Relaxed structures: WTiSSe3

Biaxial strain was applied to WTiSSe3 in the (0001) plane. Positive strain is tensile. The atoms and the rest of the lattice relaxed, so that the only stress is the imposed one.

WTiSSe3 (P3m1), -1.5% biaxial strain in the (0001) plane, relaxed in PBE+D3(BJ) (VASP):
{"group": "P3m1", "cell": {"a": 3.264, "c": 12.52}, "sites": [["S", "1a", 0, 0, 0.1215], ["Se", "1a", 0, 0, 0.379], ["Se", "1c", "2/3", "1/3", 0.6188], ["Se", "1c", "2/3", "1/3", 0.8855], ["Ti", "1a", 0, 0, 0.7524], ["W", "1c", "2/3", "1/3", 0.2428]]}

WTiSSe3 (P3m1), -3% biaxial strain in the (0001) plane, relaxed in PBE+D3(BJ) (VASP):
{"group": "P3m1", "cell": {"a": 3.215, "c": 12.625}, "sites": [["S", "1a", 0, 0, 0.121], ["Se", "1a", 0, 0, 0.3793], ["Se", "1c", "2/3", "1/3", 0.618], ["Se", "1c", "2/3", "1/3", 0.8864], ["Ti", "1a", 0, 0, 0.7525], ["W", "1c", "2/3", "1/3", 0.2428]]}

WTiSSe3 (P3m1), -4.5% biaxial strain in the (0001) plane, relaxed in PBE+D3(BJ) (VASP):
{"group": "P3m1", "cell": {"a": 3.165, "c": 12.736}, "sites": [["S", "1a", 0, 0, 0.1204], ["Se", "1a", 0, 0, 0.3796], ["Se", "1c", "2/3", "1/3", 0.6173], ["Se", "1c", "2/3", "1/3", 0.8874], ["Ti", "1a", 0, 0, 0.7526], ["W", "1c", "2/3", "1/3", 0.2427]]}

WTiSSe3 (P3m1), -4.5% biaxial strain in the (0001) plane, other dimensions held, relaxed in PBE+D3(BJ) (VASP):
{"group": "P3m1", "cell": {"a": 3.165, "c": 12.442}, "sites": [["S", "1a", 0, 0, 0.1178], ["Se", "1a", 0, 0, 0.3823], ["Se", "1c", "2/3", "1/3", 0.6149], ["Se", "1c", "2/3", "1/3", 0.8898], ["Ti", "1a", 0, 0, 0.7526], ["W", "1c", "2/3", "1/3", 0.2426]]}
